Relaxed structures: Ta5WMo4

Films of Ta5WMo4 with (110) faces were cut to different thicknesses. Each has the bulk's composition, and bare surfaces. The in-plane lattice was held at the bulk's, and all atoms relaxed.

Ta5WMo4 (P4/mmm), relaxed in r2SCAN+D3(BJ):
{"group": "P4/mmm", "cell": {"a": 3.204, "c": 16.022}, "sites": [["Mo", "2h", 0.5, 0.5, 0.0999], ["Mo", "2h", 0.5, 0.5, 0.2998], ["Ta", "1a", 0, 0, 0], ["Ta", "2g", 0, 0, 0.1996], ["Ta", "2g", 0, 0, 0.3992], ["W", "1d", 0.5, 0.5, 0.5]]}

The (110) surface of Ta5WMo4 (P4/mmm), 4.5 Å film, relaxed in r2SCAN:
20
Lattice="16.0891 0 0 0 4.5507 0 0 0 15.2615" pbc="T T F"
Mo 1.615 0 6.568
Mo 4.837 0 6.566
W 8.045 0 6.587
Mo 11.253 0 6.566
Mo 14.474 0 6.568
Ta 0 2.275 6.585
Ta 3.218 2.275 6.587
Ta 6.438 2.275 6.557
Ta 9.651 2.275 6.557
Ta 12.871 2.275 6.587
Ta 0 0 8.676
Ta 3.218 0 8.675
Ta 6.438 0 8.705
Ta 9.651 0 8.705
Ta 12.871 0 8.675
Mo 1.615 2.275 8.693
Mo 4.837 2.275 8.695
W 8.045 2.275 8.674
Mo 11.253 2.275 8.695
Mo 14.474 2.275 8.693

The (110) surface of Ta5WMo4 (P4/mmm), 4.5 Å film, relaxed in PBEsol:
20
Lattice="15.9938 0 0 0 4.5231 0 0 0 15.2615" pbc="T T F"
Mo 1.606 0 6.587
Mo 4.805 0 6.587
W 7.997 0 6.597
Mo 11.188 0 6.587
Mo 14.388 0 6.587
Ta 0 2.262 6.585
Ta 3.199 2.262 6.582
Ta 6.398 2.262 6.555
Ta 9.596 2.262 6.555
Ta 12.795 2.262 6.582
Ta 0 0 8.677
Ta 3.199 0 8.68
Ta 6.398 0 8.706
Ta 9.596 0 8.706
Ta 12.795 0 8.68
Mo 1.606 2.262 8.675
Mo 4.805 2.262 8.674
W 7.997 2.262 8.665
Mo 11.188 2.262 8.674
Mo 14.388 2.262 8.675

The (110) surface of Ta5WMo4 (P4/mmm), 4.5 Å film, relaxed in r2SCAN+D3(BJ):
20
Lattice="16.0209 0 0 0 4.5315 0 0 0 15.2615" pbc="T T F"
Mo 1.608 0 6.56
Mo 4.814 0 6.558
W 8.01 0 6.579
Mo 11.207 0 6.558
Mo 14.413 0 6.56
Ta 0 2.266 6.578
Ta 3.204 2.266 6.579
Ta 6.411 2.266 6.55
Ta 9.61 2.266 6.55
Ta 12.817 2.266 6.579
Ta 0 0 8.684
Ta 3.204 0 8.683
Ta 6.411 0 8.711
Ta 9.61 0 8.711
Ta 12.817 0 8.683
Mo 1.608 2.266 8.701
Mo 4.814 2.266 8.703
W 8.01 2.266 8.683
Mo 11.207 2.266 8.703
Mo 14.413 2.266 8.701

The (110) surface of Ta5WMo4 (P4/mmm), 6.8 Å film, relaxed in r2SCAN:
30
Lattice="16.0891 0 0 0 4.5507 0 0 0 17.5231" pbc="T T F"
Mo 1.618 0 6.51
Mo 4.842 0 6.504
W 8.045 0 6.533
Mo 11.247 0 6.504
Mo 14.471 0 6.51
Ta 3.223 2.275 6.549
Ta 6.44 2.275 6.521
Ta 9.649 2.275 6.521
Ta 12.866 2.275 6.549
Ta 0 2.275 6.553
Ta 0 0 8.762
Ta 3.214 0 8.762
Ta 6.425 0 8.762
Ta 9.664 0 8.762
Ta 12.875 0 8.762
Mo 1.611 2.275 8.762
Mo 4.828 2.275 8.762
W 8.045 2.275 8.762
Mo 11.261 2.275 8.762
Mo 14.478 2.275 8.762
Mo 1.618 0 11.013
Mo 4.842 0 11.019
W 8.045 0 10.99
Mo 11.247 0 11.019
Mo 14.471 0 11.013
Ta 0 2.275 10.97
Ta 3.223 2.275 10.974
Ta 6.44 2.275 11.002
Ta 9.649 2.275 11.002
Ta 12.866 2.275 10.974

The (110) surface of Ta5WMo4 (P4/mmm), 6.8 Å film, relaxed in PBEsol:
30
Lattice="15.9938 0 0 0 4.5231 0 0 0 17.5231" pbc="T T F"
Mo 1.609 0 6.538
Mo 4.812 0 6.532
Mo 11.182 0 6.532
Mo 14.385 0 6.538
Ta 6.399 2.262 6.531
Ta 9.595 2.262 6.531
W 7.997 0 6.552
Ta 0 2.262 6.563
Ta 3.204 2.262 6.558
Ta 12.79 2.262 6.558
Ta 0 0 8.762
Ta 3.194 0 8.762
Ta 6.385 0 8.762
Ta 9.609 0 8.762
Ta 12.8 0 8.762
Mo 1.6 2.262 8.762
Mo 4.799 2.262 8.762
W 7.997 2.262 8.762
Mo 11.195 2.262 8.762
Mo 14.393 2.262 8.762
Mo 1.609 0 10.985
Mo 4.812 0 10.991
W 7.997 0 10.971
Mo 11.182 0 10.991
Mo 14.385 0 10.985
Ta 0 2.262 10.96
Ta 3.204 2.262 10.965
Ta 6.399 2.262 10.992
Ta 9.595 2.262 10.992
Ta 12.79 2.262 10.965

The (110) surface of Ta5WMo4 (P4/mmm), 6.8 Å film, relaxed in r2SCAN+D3(BJ):
30
Lattice="16.0209 0 0 0 4.5315 0 0 0 17.5231" pbc="T T F"
Mo 1.61 0 6.505
Mo 4.82 0 6.499
W 8.01 0 6.528
Mo 11.201 0 6.499
Mo 14.41 0 6.505
Ta 0 2.266 6.548
Ta 3.209 2.266 6.544
Ta 6.412 2.266 6.516
Ta 9.609 2.266 6.516
Ta 12.812 2.266 6.544
Ta 0 0 8.762
Ta 3.201 0 8.762
Ta 6.397 0 8.762
Ta 9.623 0 8.762
Ta 12.82 0 8.762
Mo 1.604 2.266 8.762
Mo 4.808 2.266 8.762
W 8.01 2.266 8.762
Mo 11.213 2.266 8.762
Mo 14.417 2.266 8.762
Mo 1.61 0 11.018
Mo 4.82 0 11.024
W 8.01 0 10.995
Mo 11.201 0 11.024
Mo 14.41 0 11.018
Ta 0 2.266 10.975
Ta 3.209 2.266 10.979
Ta 6.412 2.266 11.007
Ta 9.609 2.266 11.007
Ta 12.812 2.266 10.979

The (110) surface of Ta5WMo4 (P4/mmm), 9.0 Å film, relaxed in r2SCAN:
40
Lattice="16.0891 0 0 0 4.5507 0 0 0 19.7846" pbc="T T F"
Mo 1.614 0 6.5
Mo 4.835 0 6.495
W 8.045 0 6.534
Mo 11.254 0 6.495
Mo 14.475 0 6.5
Ta 6.436 2.275 6.543
Ta 9.653 2.275 6.543
Ta 0 2.275 6.573
Ta 3.217 2.275 6.569
Ta 12.872 2.275 6.569
Ta 0 0 8.742
Ta 3.215 0 8.742
Ta 6.423 0 8.745
Ta 9.666 0 8.745
Ta 12.874 0 8.742
Mo 1.61 2.275 8.747
Mo 4.826 2.275 8.743
W 8.045 2.275 8.749
Mo 11.263 2.275 8.743
Mo 14.479 2.275 8.747
Mo 1.61 0 11.038
Mo 4.826 0 11.042
W 8.045 0 11.036
Mo 11.263 0 11.042
Mo 14.479 0 11.038
Ta 0 2.275 11.042
Ta 3.215 2.275 11.042
Ta 6.423 2.275 11.04
Ta 9.666 2.275 11.04
Ta 12.874 2.275 11.042
Ta 0 0 13.212
Ta 3.217 0 13.216
Ta 6.436 0 13.241
Ta 9.653 0 13.241
Ta 12.872 0 13.216
Mo 1.614 2.275 13.285
Mo 4.835 2.275 13.289
W 8.045 2.275 13.25
Mo 11.254 2.275 13.289
Mo 14.475 2.275 13.285

The (110) surface of Ta5WMo4 (P4/mmm), 9.0 Å film, relaxed in PBEsol:
40
Lattice="15.9938 0 0 0 4.5231 0 0 0 19.7846" pbc="T T F"
Mo 1.604 0 6.542
Mo 4.806 0 6.536
Mo 11.188 0 6.536
Mo 14.39 0 6.542
W 7.997 0 6.563
Ta 0 2.262 6.589
Ta 3.198 2.262 6.585
Ta 6.396 2.262 6.558
Ta 9.598 2.262 6.558
Ta 12.795 2.262 6.585
Mo 4.797 2.262 8.75
Mo 11.197 2.262 8.75
Ta 0 0 8.751
Ta 3.195 0 8.751
Ta 6.383 0 8.753
Ta 9.611 0 8.753
Ta 12.799 0 8.751
Mo 1.6 2.262 8.754
W 7.997 2.262 8.755
Mo 14.394 2.262 8.754
Mo 1.6 0 11.03
Mo 4.797 0 11.035
W 7.997 0 11.03
Mo 11.197 0 11.035
Mo 14.394 0 11.03
Ta 0 2.262 11.033
Ta 3.195 2.262 11.033
Ta 6.383 2.262 11.032
Ta 9.611 2.262 11.032
Ta 12.799 2.262 11.033
Ta 0 0 13.195
Ta 3.198 0 13.2
Ta 6.396 0 13.226
Ta 9.598 0 13.226
Ta 12.795 0 13.2
Mo 1.604 2.262 13.243
Mo 4.806 2.262 13.249
W 7.997 2.262 13.222
Mo 11.188 2.262 13.249
Mo 14.39 2.262 13.243

The (110) surface of Ta5WMo4 (P4/mmm), 9.0 Å film, relaxed in r2SCAN+D3(BJ):
40
Lattice="16.0209 0 0 0 4.5315 0 0 0 19.7846" pbc="T T F"
Mo 1.607 0 6.497
Mo 4.813 0 6.493
W 8.01 0 6.531
Mo 11.208 0 6.493
Mo 14.414 0 6.497
Ta 6.408 2.266 6.539
Ta 9.613 2.266 6.539
Ta 0 2.266 6.569
Ta 3.203 2.266 6.566
Ta 12.818 2.266 6.566
Ta 0 0 8.745
Ta 3.201 0 8.745
Ta 6.395 0 8.746
Ta 9.626 0 8.746
Ta 12.82 0 8.745
Mo 1.603 2.266 8.748
Mo 4.805 2.266 8.744
W 8.01 2.266 8.75
Mo 11.215 2.266 8.744
Mo 14.418 2.266 8.748
Mo 1.603 0 11.036
Mo 4.805 0 11.04
W 8.01 0 11.035
Mo 11.215 0 11.04
Mo 14.418 0 11.036
Ta 0 2.266 11.04
Ta 3.201 2.266 11.04
Ta 6.395 2.266 11.038
Ta 9.626 2.266 11.038
Ta 12.82 2.266 11.04
Ta 0 0 13.215
Ta 3.203 0 13.219
Ta 6.408 0 13.245
Ta 9.613 0 13.245
Ta 12.818 0 13.219
Mo 1.607 2.266 13.288
Mo 4.813 2.266 13.292
W 8.01 2.266 13.254
Mo 11.208 2.266 13.292
Mo 14.414 2.266 13.288
